Relaxed structures: In4Ga2As3Sb3

Hydrostatic pressure was applied to In4Ga2As3Sb3. The atoms and the lattice relaxed at each pressure.

In4Ga2As3Sb3 (Amm2), unstable to distortion according to a learned potential, relaxed in PBE+D4 (CP2K):
{"group": "Amm2", "cell": {"a": 16.497, "b": 5.62, "c": 6.309}, "sites": [["As", "2b", 0.5, 0, 0.5591], ["As", "4c", 0.3372, 0, 0.881], ["Ga", "2a", 0, 0, 0.9283], ["Ga", "2b", 0.5, 0, 0.9766], ["In", "4c", 0.1453, 0, 0.6529], ["In", "4c", 0.3407, 0, 0.4324], ["Sb", "2a", 0, 0, 0.3634], ["Sb", "4c", 0.1976, 0, 0.1199]]}

In4Ga2As3Sb3 (Amm2), at 1.5 GPa, relaxed in PBEsol (VASP):
{"group": "Amm2", "cell": {"a": 16.184, "b": 5.555, "c": 6.206}, "sites": [["As", "2b", 0.5, 0, 0.5669], ["As", "4c", 0.3372, 0, 0.8816], ["Ga", "2a", 0, 0, 0.9223], ["Ga", "2b", 0.5, 0, 0.9887], ["In", "4c", 0.1454, 0, 0.6497], ["In", "4c", 0.3407, 0, 0.4301], ["Sb", "2a", 0, 0, 0.3577], ["Sb", "4c", 0.1958, 0, 0.1208]]}

In4Ga2As3Sb3 (Amm2), at 1.5 GPa, relaxed in PBE+D4 (CP2K):
{"group": "Amm2", "cell": {"a": 16.313, "b": 5.598, "c": 6.208}, "sites": [["As", "2b", 0.5, 0, 0.5732], ["As", "4c", 0.338, 0, 0.8829], ["Ga", "2a", 0, 0, 0.9186], ["Ga", "2b", 0.5, 0, 0.0004], ["In", "4c", 0.1466, 0, 0.6462], ["In", "4c", 0.3422, 0, 0.4257], ["Sb", "2a", 0, 0, 0.3578], ["Sb", "4c", 0.1956, 0, 0.1201]]}

In4Ga2As3Sb3 (Amm2), at 3 GPa, relaxed in PBEsol (VASP):
{"group": "Amm2", "cell": {"a": 16.027, "b": 5.535, "c": 6.129}, "sites": [["As", "2b", 0.5, 0, 0.5785], ["As", "4c", 0.3377, 0, 0.8815], ["Ga", "2a", 0, 0, 0.9168], ["Ga", "2b", 0.5, 0, 0.0085], ["In", "4c", 0.1469, 0, 0.6453], ["In", "4c", 0.3422, 0, 0.4229], ["Sb", "2a", 0, 0, 0.3557], ["Sb", "4c", 0.1943, 0, 0.1206]]}

In4Ga2As3Sb3 (Amm2), at 3 GPa, relaxed in PBE+D4 (CP2K):
{"group": "Amm2", "cell": {"a": 16.139, "b": 5.579, "c": 6.127}, "sites": [["As", "2b", 0.5, 0, 0.5869], ["As", "4c", 0.3388, 0, 0.8827], ["Ga", "2a", 0, 0, 0.914], ["Ga", "2b", 0.5, 0, 0.023], ["In", "4c", 0.1484, 0, 0.6411], ["In", "4c", 0.344, 0, 0.4168], ["Sb", "2a", 0, 0, 0.3567], ["Sb", "4c", 0.1938, 0, 0.1191]]}

In4Ga2As3Sb3 (Amm2), at 4.5 GPa, relaxed in PBEsol (VASP):
{"group": "Amm2", "cell": {"a": 15.896, "b": 5.522, "c": 6.042}, "sites": [["As", "2b", 0.5, 0, 0.5948], ["As", "4c", 0.3383, 0, 0.8819], ["Ga", "2a", 0, 0, 0.9108], ["Ga", "2b", 0.5, 0, 0.0331], ["In", "4c", 0.1492, 0, 0.6393], ["In", "4c", 0.345, 0, 0.4122], ["Sb", "2a", 0, 0, 0.3549], ["Sb", "4c", 0.1925, 0, 0.1198]]}

In4Ga2As3Sb3 (Amm2), at 4.5 GPa, relaxed in PBE+D4 (CP2K):
{"group": "Amm2", "cell": {"a": 15.996, "b": 5.557, "c": 6.076}, "sites": [["As", "2b", 0.5, 0, 0.5883], ["As", "4c", 0.3384, 0, 0.8822], ["Ga", "2a", 0, 0, 0.9139], ["Ga", "2b", 0.5, 0, 0.0246], ["In", "4c", 0.1496, 0, 0.6417], ["In", "4c", 0.3445, 0, 0.412], ["Sb", "2a", 0, 0, 0.3588], ["Sb", "4c", 0.1924, 0, 0.1213]]}

In4Ga2As3Sb3 (Amm2), at 6 GPa, relaxed in PBEsol (VASP):
{"group": "Amm2", "cell": {"a": 15.758, "b": 5.502, "c": 5.992}, "sites": [["As", "2b", 0.5, 0, 0.6055], ["As", "4c", 0.3385, 0, 0.8802], ["Ga", "2a", 0, 0, 0.9077], ["Ga", "2b", 0.5, 0, 0.0468], ["In", "4c", 0.1508, 0, 0.6372], ["In", "4c", 0.3467, 0, 0.4049], ["Sb", "2a", 0, 0, 0.3549], ["Sb", "4c", 0.1913, 0, 0.1203]]}

In4Ga2As3Sb3 (Amm2), at 6 GPa, relaxed in PBE+D4 (CP2K):
{"group": "Amm2", "cell": {"a": 15.819, "b": 5.541, "c": 6.007}, "sites": [["As", "2b", 0.5, 0, 0.6158], ["As", "4c", 0.3411, 0, 0.881], ["Ga", "2a", 0, 0, 0.899], ["Ga", "2b", 0.5, 0, 0.0686], ["In", "4c", 0.1522, 0, 0.6321], ["In", "4c", 0.3472, 0, 0.403], ["Sb", "2a", 0, 0, 0.3502], ["Sb", "4c", 0.1914, 0, 0.1171]]}
